Relaxed structures: Si4GeC3

One point defect at a time was put into Si4GeC3: C vacancy; Ge interstitial. The perfect cell has 32 atoms. Its lattice was held, and the atoms relaxed.

A neutral C vacancy in Si4GeC3 (P-43m), 32-atom cell, relaxed in PBEsol (VASP):
{"group": "I-42m", "cell": {"a": 9.308, "c": 9.308}, "sites": [["C", "2b", 0, 0, 0.5], ["C", "4c", 0, 0.5, 0], ["C", "16j", 0.001, 0.256, 0.7312], ["Ge", "8i", 0.2187, 0.2187, 0.0022], ["Si", "8i", 0.0976, 0.0976, 0.1763], ["Si", "8i", 0.1269, 0.1269, 0.6218], ["Si", "16j", 0.1077, 0.3823, 0.8666]]}

A neutral Ge interstitial in Si4GeC3 (P-43m), 32-atom cell, relaxed in PBEsol (VASP):
33
Lattice="4.6541 -4.6541 4.6541 4.6541 4.6541 -4.6541 -4.6541 4.6541 4.6541" pbc="T T T"
C 5.19 3.516 -3.452
Si 5.263 2.236 -2.172
Ge 3.358 1.396 -1.332
Ge 3.38 5.878 -1.112
Ge 8.014 1.046 -0.982
Si 0.514 0.137 -0.073
Si 4.587 -0.02 0.084
Si 2.178 2.634 0.093
Si 4.632 4.519 0.138
Si -0.022 4.58 0.198
Si 1.997 7.169 0.164
Si 6.851 2.426 0.308
C 1.222 1.44 1.136
C 3.369 -1.11 1.174
C 5.601 1.237 1.198
C 3.436 3.514 1.19
C 1.238 5.595 1.235
Ge 7.906 -1.27 1.334
Si 1.997 -0.1 2.203
Si -0.012 2.471 2.193
Si 4.642 2.525 2.247
Si 4.567 -2.219 2.283
Si 2.197 4.41 2.291
Si 6.448 0.133 2.46
Ge 3.38 1.176 3.494
C 0.947 3.52 3.481
C 5.585 -1.113 3.565
C 1.238 -1.171 3.777
Si 1.794 2.258 4.585
C 0.93 1.153 5.831
C 3.436 -1.127 5.858
Si 2.178 -0.029 6.738
C 1.222 -1.072 7.932
